Relaxed structures: Ca2RuIrO6

In Ca2RuIrO6, every Ir atom was replaced by Mo, Rh or Pt. Each began in the structure of Ca2RuIrO6, and the atoms and the lattice relaxed within its symmetry.

Ca2RuIrO6 (C2/m), spin-polarized, relaxed in mBEEF (VASP):
{"group": "C2/m", "cell": {"a": 9.88, "b": 3.162, "c": 7.307, "beta": 90.04}, "sites": [["Ca", "4i", 0.249, 0, 0.7529], ["Ir", "2c", 0, 0, 0.5], ["O", "4i", 0.0722, 0, 0.2477], ["O", "4i", 0.1226, 0.5, 0.5483], ["O", "4i", 0.1265, 0.5, 0.9488], ["Ru", "2a", 0, 0, 0]]}

Ca2RuIrO6 (C2/m), spin-polarized, relaxed in vdW-DF-cx (SIESTA) (doubtful):
{"group": "C2/m", "cell": {"a": 9.682, "b": 3.166, "c": 7.284, "beta": 90.02}, "sites": [["Ca", "4i", 0.2494, 0, 0.7535], ["Ir", "2c", 0, 0, 0.5], ["O", "4i", 0.0725, 0, 0.2487], ["O", "4i", 0.1264, 0.5, 0.9469], ["O", "4i", 0.1285, 0.5, 0.5488], ["Ru", "2a", 0, 0, 0]]}

Ca2MoRuO6 (C2/m), relaxed in PBEsol (Quantum ESPRESSO):
{"group": "C2/m", "cell": {"a": 10.103, "b": 2.935, "c": 7.361, "beta": 90.11}, "sites": [["Ca", "4i", 0.2464, 0.5, 0.26], ["Mo", "2a", 0, 0, 0], ["O", "4i", 0.0596, 0, 0.2421], ["O", "4i", 0.1359, 0.5, 0.941], ["O", "4i", 0.1365, 0.5, 0.551], ["Ru", "2c", 0, 0, 0.5]]}

Ca2MoRuO6 (C2/m), relaxed in mBEEF (VASP):
{"group": "C2/m", "cell": {"a": 10.287, "b": 2.974, "c": 7.408, "beta": 90.43}, "sites": [["Ca", "4i", 0.2469, 0.5, 0.2607], ["Mo", "2a", 0, 0, 0], ["O", "4i", 0.0571, 0, 0.239], ["O", "4i", 0.1334, 0.5, 0.9441], ["O", "4i", 0.1348, 0.5, 0.5492], ["Ru", "2c", 0, 0, 0.5]]}

Ca2RuRhO6 (C2/m), relaxed in PBEsol (Quantum ESPRESSO):
{"group": "C2/m", "cell": {"a": 9.666, "b": 3.121, "c": 7.232, "beta": 90.23}, "sites": [["Ca", "4i", 0.2491, 0, 0.7458], ["O", "4i", 0.0715, 0, 0.2459], ["O", "4i", 0.1248, 0.5, 0.9466], ["O", "4i", 0.1302, 0.5, 0.5492], ["Rh", "2c", 0, 0, 0.5], ["Ru", "2a", 0, 0, 0]]}

Ca2RuRhO6 (C2/m), relaxed in mBEEF (VASP):
{"group": "C2/m", "cell": {"a": 9.907, "b": 3.128, "c": 7.264, "beta": 90.46}, "sites": [["Ca", "4i", 0.2491, 0, 0.7455], ["O", "4i", 0.0674, 0, 0.2443], ["O", "4i", 0.1238, 0.5, 0.948], ["O", "4i", 0.1285, 0.5, 0.5479], ["Rh", "2c", 0, 0, 0.5], ["Ru", "2a", 0, 0, 0]]}

Ca2RuRhO6 (C2/m), relaxed in vdW-DF-cx (SIESTA):
{"group": "C2/m", "cell": {"a": 9.704, "b": 3.135, "c": 7.272, "beta": 90.2}, "sites": [["Ca", "4i", 0.2495, 0, 0.7462], ["O", "4i", 0.0713, 0, 0.2463], ["O", "4i", 0.1259, 0.5, 0.9466], ["O", "4i", 0.1308, 0.5, 0.5492], ["Rh", "2c", 0, 0, 0.5], ["Ru", "2a", 0, 0, 0]]}

Ca2RuPtO6 (C2/m), spin-polarized, relaxed in mBEEF (VASP):
{"group": "C2/m", "cell": {"a": 9.982, "b": 3.126, "c": 7.35, "beta": 90.1}, "sites": [["Ca", "4i", 0.2489, 0, 0.7541], ["O", "4i", 0.075, 0, 0.2464], ["O", "4i", 0.1266, 0.5, 0.9491], ["O", "4i", 0.1269, 0.5, 0.5442], ["Pt", "2c", 0, 0, 0.5], ["Ru", "2a", 0, 0, 0]]}

Ca2RuPtO6 (C2/m), spin-polarized, relaxed in vdW-DF-cx (SIESTA):
{"group": "C2/m", "cell": {"a": 9.779, "b": 3.145, "c": 7.336, "beta": 90.32}, "sites": [["Ca", "4i", 0.2497, 0, 0.7559], ["O", "4i", 0.0779, 0, 0.246], ["O", "4i", 0.1261, 0.5, 0.9462], ["O", "4i", 0.1318, 0.5, 0.5438], ["Pt", "2c", 0, 0, 0.5], ["Ru", "2a", 0, 0, 0]]}
